Computed properties of Ti2WGe2Si4 (C222)

This crystal was modelled from Ta2WGe2Si4 (C222; itself made from TaSi2 by substitution) by replacing Ta by Ti.

Our DFT code relaxed the cell in r2SCAN, with our DFT code's soft PAW datasets, plane waves to 500 eV, Gaussian smearing of 0.1 eV. A copy was also relaxed with PBEsol (our DFT code).

Computing times, on virtual CPUs of a shared AMD EPYC server
Method | k-points | One run
r2SCAN (our DFT code) | 8×8×5 | 68 s on 1 CPU
PBEsol (our DFT code) | 8×8×5 | 40 s on 1 CPU
r2SCAN+SOC (VASP) | 8×8×5 | not given
HSE06 (our DFT code) | 8×8×5 | 81 s on 6 CPUs
PBEsol+DMFT (w2dynamics) | 8×8×6 | not given
One run is the wall time to compute the 9-atom cell from scratch, at fixed geometry with those k-points, plus any analysis of its bands, orbitals and charges, which differs between methods. DMFT's k-points and times are for primitive cells, which can have fewer atoms, and one run covers its bands and all the iterations of its loop.

The resistivity is only the part that phonons cause in a perfect, ordered crystal, by the Boltzmann equation with harmonic phonons and no thermal expansion. In tests, half of 74 compounds measured 1.1 to 2 times r2SCAN's value, or 1.2 to 2.1 times PBEsol's, in part from their defects. A quarter measured more, carbides often several times as much, and a few about a third less than was computed. Spin-orbit coupling is left out, and can matter with W: in tests with Ta, W, Re, Ir and Pt, leaving it out put the resistivity 4 to 36% low. The mean over directions is the inverse of the mean conductivity, and is near a polycrystal's value.

The crystal is orthorhombic (C222). Its primitive cell in extended XYZ format, in Å:
9
Lattice="2.3788 -4.1308 0 2.3788 4.1308 0 0 0 6.5405" pbc="T T T"
Si 1.141 -0.64 5.469
Si 3.617 -0.64 1.072
Si 3.617 0.64 5.469
Si 1.141 0.64 1.072
Ge 2.379 2.752 3.27
Ge 2.379 -2.752 3.27
Ti 1.189 -2.065 1.065
Ti 1.189 2.065 5.476
W 2.379 0 3.27

Formation energy (eV/atom): r2SCAN gives −0.363, PBEsol gives −0.509
Volume per atom (Å³): r2SCAN gives 14.28, PBEsol gives 14.12
Resistivity from phonons at 300 K (mean over directions), in μΩ cm: r2SCAN gives 18.5, PBEsol gives 17.2
Bulk modulus (GPa): PBEsol gives 169

It has no band gap in r2SCAN, and the states at the Fermi level are mainly Ti d and W d. It has none in HSE06 either. Dynamical mean-field theory (PBEsol+DMFT in w2dynamics; U = 3.7 eV and J = 0.57 eV on Ti d) describes the paramagnet at 600 K. Such results depend on U and J. The paramagnet is a Fermi liquid. It has a mass enhancement of 1.1 and no large unscreened d moment.

At 0 K, r2SCAN finds no imaginary vibration in a supercell of 162 atoms.